CsRbAgInBr6 (F-43m)

This crystal was modelled from Cs2AgInBr6 (Fm-3m) by replacing 50% of the Cs by Rb in an ordered pattern.

How was it computed?
We optimised the atoms and lattice with plane-wave PBEsol in VASP, keeping the symmetry. We then ran the hybrid HSE06 (VASP) and r2SCAN (GPAW) on the result. For comparison we relaxed it with the machine-learned potential MACE-MPA-0.

Computing times, on virtual CPUs of a shared server
Method | k-points | One run
PBEsol (VASP) | 4×4×4 | not given
r2SCAN (GPAW) | 4×4×4 | 2.5 min on 8 CPUs
HSE06 (VASP) | 2×2×2 | not given
MACE-MPA-0 | n/a | 1.2 s on 1 CPU
One run is the wall time to compute the 10-atom cell from scratch, at fixed geometry with those k-points, plus any analysis of its bands, orbitals and charges, which differs between methods.

The formation energy's elemental references include the Br2 molecule.

What does the calculation predict?
Band gap (eV): PBEsol gives 0.00, HSE06 gives 1.16, r2SCAN gives 0.54
Formation energy (eV/atom): PBEsol gives −1.265, MACE-MPA-0 gives −1.292
Volume per atom (Å³): PBEsol gives 32.25, MACE-MPA-0 gives 35.10

It has no band gap in PBEsol.

What is known of its stability?
At 0 K, local-orbital PBE in the program CP2K finds it unstable against strain.

Where are the atoms?
data_CsRbAgInBr6
_symmetry_space_group_name_H-M 'F-43m'
_symmetry_Int_Tables_number 216
_cell_length_a 10.886
_cell_length_b 10.886
_cell_length_c 10.886
_cell_angle_alpha 90
_cell_angle_beta 90
_cell_angle_gamma 90
loop_
_atom_site_label
_atom_site_fract_x
_atom_site_fract_y
_atom_site_fract_z
Br1 0 0 0.2472
Ag1 0 0 0.5
In1 0 0 0
Rb1 0.25 0.25 0.25
Cs1 0.25 0.25 0.75

In has 6 Br at 2.69 Å; Ag has 6 Br at 2.75 Å.